Relaxed structures: AlTaN2O

Biaxial strain was applied to AlTaN2O in the (001) plane. Positive strain is tensile. Indices refer to the conventional cell of the ordered crystal (C2/m). The atoms and the rest of the lattice relaxed, so that the only stress is the imposed one.

AlTaN2O (C2/m), +0.8% biaxial strain in the (001) plane, relaxed in PBEsol (VASP):
{"group": "C2/m", "cell": {"a": 7.659, "b": 7.955, "c": 5.052, "beta": 129.28}, "sites": [["Al", "4i", 0.0872, 0.5, 0.3322], ["N", "4h", 0, 0.3318, 0.5], ["N", "4i", 0.221, 0.5, 0.1269], ["O", "4g", 0, 0.1882, 0], ["Ta", "4e", 0.25, 0.25, 0]]}

AlTaN2O (C2/m), +1.6% biaxial strain in the (001) plane, relaxed in PBEsol (VASP):
{"group": "C2/m", "cell": {"a": 7.72, "b": 8.018, "c": 5.056, "beta": 129.58}, "sites": [["Al", "4i", 0.0857, 0.5, 0.3301], ["N", "4h", 0, 0.333, 0.5], ["N", "4i", 0.2215, 0.5, 0.1283], ["O", "4g", 0, 0.1913, 0], ["Ta", "4e", 0.25, 0.25, 0]]}

AlTaN2O (C2/m), +2.4% biaxial strain in the (001) plane, relaxed in PBEsol (VASP):
{"group": "C2/m", "cell": {"a": 7.781, "b": 8.081, "c": 5.06, "beta": 129.89}, "sites": [["Al", "4i", 0.0843, 0.5, 0.3283], ["N", "4h", 0, 0.3341, 0.5], ["N", "4i", 0.2218, 0.5, 0.1297], ["O", "4g", 0, 0.1942, 0], ["Ta", "4e", 0.25, 0.25, 0]]}

AlTaN2O (C2/m), +2.4% biaxial strain in the (001) plane, other dimensions held, relaxed in PBEsol (VASP):
{"group": "C2/m", "cell": {"a": 7.781, "b": 8.081, "c": 5.098, "beta": 129.67}, "sites": [["Al", "4i", 0.0831, 0.5, 0.3267], ["N", "4h", 0, 0.3334, 0.5], ["N", "4i", 0.2206, 0.5, 0.127], ["O", "4g", 0, 0.1948, 0], ["Ta", "4e", 0.25, 0.25, 0]]}
